Relaxed structures: GeO2

In GeO2, a fraction x of the Ge atoms was replaced by Ti. Every composition used one cell of 12 atoms with 4 of these sites, and the atoms and the lattice relaxed.

TiGeO4 (I41md), relaxed in PBE (VASP):
{"group": "I4_1md", "cell": {"a": 6.437, "c": 5.938}, "sites": [["Ge", "4a", 0, 0, 0.5027], ["O", "8b", 0, 0.3054, 0.5059], ["O", "8b", 0, 0.3063, 0.9935], ["Ti", "4a", 0, 0, 0.9985]]}

Ti3GeO8 (Immm), relaxed in PBE (VASP):
{"group": "Immm", "cell": {"a": 5.923, "b": 6.508, "c": 6.517}, "sites": [["Ge", "2b", 0, 0.5, 0.5], ["O", "4g", 0, 0.3044, 0], ["O", "4h", 0, 0.1978, 0.5], ["O", "8m", 0.2435, 0.5, 0.3072], ["Ti", "2a", 0, 0, 0], ["Ti", "4f", 0.2485, 0.5, 0]]}
